Relaxed structures: ScNbInC

In ScNbInC, every Sc atom was replaced by Ti, Y, La or Er. Each began in the structure of ScNbInC, and the atoms and the lattice relaxed within its symmetry.

YNbInC (P63mc), held on the lattice of ScNbInC, relaxed in PBE:
{"group": "P6_3mc", "cell": {"a": 3.249, "c": 14.858}, "sites": [["C", "2a", 0, 0, 0.4878], ["In", "2b", "1/3", "2/3", 0.2595], ["Nb", "2b", "1/3", "2/3", 0.9157], ["Y", "2b", "1/3", "2/3", 0.5871]]}
